Computed properties of BaSr3Cu4Sb4 (C2/m)

BaSr3Cu4Sb4 was derived from BaCuSb (P63/mmc) by replacing 75% of the Ba by Sr in an ordered pattern.

How was it computed?
The geometry is from r2SCAN (500 eV cutoff) under symmetry constraints. Values from PBEsol and the machine-learned potential SevenNet-l3i5 follow a separate relaxation.

Computing times, on virtual CPUs of a shared AMD EPYC server
Method | k-points | One run
r2SCAN | 7×7×7 | 3.1 min on 2 CPUs
PBEsol | 7×7×7 | 1.7 min on 2 CPUs
r2SCAN+SOC | 7×7×7 | 5 min on 8 CPUs
HISS | 7×7×7 | 1.9 min on 16 CPUs
HSE06 | 7×7×7 | 97 s on 16 CPUs
SevenNet-l3i5 | n/a | under 1 s on 1 CPU
One run is the wall time to compute the 12-atom cell from scratch, at fixed geometry with those k-points, plus any analysis of its bands, orbitals and charges, which differs between methods.

The density of states is a broadened average over interpolated bands, and can be 20% or more from the value at the Fermi level itself.

Where are the atoms?
The crystal is monoclinic (C2/m). Its primitive cell in POSCAR format:
BaSr3Cu4Sb4
1.0
-4.532 0 0
0 7.8492 -0.0007
2.266 -3.9239 -9.0758
Cu Sb Sr Ba
4 4 3 1
Direct
0.8787 0.2111 0.7574
0.3795 0.7134 0.759
0.1205 0.7866 0.241
0.6213 0.2889 0.2426
0.6214 0.9521 0.2429
0.1228 0.4589 0.2457
0.3772 0.0411 0.7543
0.8786 0.5479 0.7571
0.0004 0.0003 0.0009
0.4996 0.4997 0.9991
0.75 0.75 0.5
0.25 0.25 0.5

What does the calculation predict?
Property | r2SCAN | PBEsol | SevenNet-l3i5
Formation energy (eV/atom) | −0.832 | −0.704 | −0.713
Volume per atom (Å³) | 26.91 | 25.90 | 27.25
Bulk modulus (GPa) | n/a | n/a | 46
Density of states within 0.4 eV of E_F (states/eV per atom) | 0.16 | 0.22 | n/a

It has no band gap in r2SCAN.

What is known of its stability?
At 0 K, r2SCAN finds no imaginary vibration at the zone centre. Its r2SCAN energy of mixing from BaCuSb and SrCuSb in the P63/mmc structure is +5 meV/atom.